Cubic CuNiRh4S8 from first principles

CuNiRh4S8 was derived from CuRh2S4 (Fd-3m) by replacing 50% of the Cu by Ni in an ordered pattern.

We optimised the atoms and lattice with plane-wave PBE in Quantum ESPRESSO, keeping the symmetry. For comparison we relaxed it with the machine-learned potential PET-OMat-S.

Computing times, on virtual CPUs of a shared server
Method | k-points | One run
PBE (Quantum ESPRESSO) | 6×6×6 | 2.5 min on 8 CPUs
r2SCAN (VASP) | 6×6×6 | not given
PET-OMat-S | n/a | under 1 s on 1 CPU
One run is the wall time to compute the 14-atom cell from scratch, at fixed geometry with those k-points, plus any analysis of its bands, orbitals and charges, which differs between methods.

The density of states is a broadened average over interpolated bands, and can be 20% or more from the value at the Fermi level itself. The properties listed below are for a state with no moment on Ni. The formation energy's elemental references include the S8 molecule. A review of the runs doubts the density of states, as the average over energy may be far from the value at the Fermi level itself, and can even change the other way.

The crystal is cubic (F-43m). Its primitive cell in POSCAR format:
CuNiRh4S8
1.0
0 4.8987 4.8987
4.8987 0 4.8987
4.8987 4.8987 0
S Ni Cu Rh
8 1 1 4
Direct
0.8691 0.8691 0.8691
0.8477 0.3841 0.3841
0.3841 0.3841 0.8477
0.3841 0.8477 0.3841
0.8691 0.8691 0.3927
0.8691 0.3927 0.8691
0.3841 0.3841 0.3841
0.3927 0.8691 0.8691
0 0 0
0.25 0.25 0.25
0.1246 0.6251 0.6251
0.6251 0.6251 0.6251
0.6251 0.1246 0.6251
0.6251 0.6251 0.1246

Method | Formation energy (eV/atom) | Volume per atom (Å³) | Bulk modulus (GPa) | Density of states within 0.4 eV of E_F (states/eV per atom)
PBE | −0.457 | 16.79 | n/a | 0.61
PET-OMat-S | −0.465 | 16.76 | 112 | n/a

It has no band gap in PBE, and the states at the Fermi level are mainly S p, Rh d and Ni d. Local-orbital LDA in the program SIESTA disagrees on the formation energy, giving −0.686 eV/atom.

At 0 K, PET-OMat-S finds no imaginary vibration at the zone centre. Its PBE energy of mixing from CuRh2S4 and NiRh2S4 in the Fd-3m structure is +6 meV/atom.